Magnetic moments of Rb2LiCr3F12 (R-3m)

The starting structure is that of Cs2LiCr3F12 (R-3m), with Cs replaced by Rb.

VASP relaxed the atoms and the lattice in PBE+U, with PBE PAW potentials (Li_sv, F, Cr_pv, Rb_sv), a 520 eV cutoff, Gaussian smearing of 0.05 eV, U = 3.7 eV on Cr d and 4×4×4 k-points along the computed cell's own vectors. r2SCAN was run once at that geometry, with no U, from the same starting spins. Its potential for Cr has the 3p shell in the core. The spins are collinear and spin–orbit coupling is left out, so no moment has an orbital part. An atom's moment is the part within a sphere round it, so the atoms' moments needn't add up to the cell's. In a test, such moments on V to Ni lay typically 0.2 to 0.4 μB from measured ordered moments. In a test, a search of spin orders like the one below ended with antiparallel spins for three in four known antiferromagnets, and with parallel ones for seven in eight ferromagnets.

Computing times, on virtual CPUs of a shared Intel Xeon server
Method | k-points | Work | Runs | Total CPU time
PBE+U (VASP) | 4×4×4 | 1 cell of 18 atoms, relaxed | 3 | 70 min
r2SCAN (VASP) | 4×4×4 | 1 cell of 18 atoms, fixed geometry | 1 | 53 min
A total includes any relaxation, mostly from another method's geometry, and further runs for band edges, spin states, other properties or references, whose cells and meshes can differ.

The PBE+U formation energy is against the pure elements, each relaxed by the same method but with no U on Cr. It includes the fitted corrections of Wang et al. (2021) that the Materials Project uses: −0.462 eV for each F and −1.999 eV for each Cr. In a test on known compounds, such values lay typically 0.05 eV per atom from measured enthalpies, and over 0.18 in one case of ten. It doesn't show whether the crystal is stable against other compounds.

The crystal is trigonal, R-3m (No. 166, hexagonal axes), with a = 7.357 Å, c = 17.929 Å. These and the sites are of the conventional cell, and the computed one has 18 atoms.

Element | Site | Position | Spin moment in PBE+U (μB) | Spin moment in r2SCAN (μB)
Li | 3a | 0, 0, 0 | 0.00 | 0.00
F | 18h | 0.1300, 0.2600, 0.1869 | 0.00 | 0.01
F | 18h | 0.2744, 0.1372, 0.0626 | 0.01 | 0.02
Cr | 9d | 0, 1/2, 1/2 | 2.90 | 2.86
Rb | 6c | 0, 0, 0.3633 | 0.00 | 0.00

Net spin moment of the 18-atom cell: PBE+U gives 9.00 μB, r2SCAN gives 8.99 μB
Formation energy: PBE+U gives −3.109 eV/atom
Volume: PBE+U gives 15.56 Å³ per atom

In PBE+U the state given has parallel spins, and a gap at the computed k-points. Its spins started with sizes of 4 μB on Cr. The crystal was first relaxed from a start with parallel spins, and one other pattern of signs was then tried at that geometry. The first state is the one given. The other had antiparallel spins that don't cancel, with a net moment of 3.00 μB for this cell, and lay 1 meV per atom of Cr above it. So small a difference leaves the true order open. The relaxation kept the symmetry of the atoms and their starting spins. Any distortions of under 0.02 Å were then averaged out.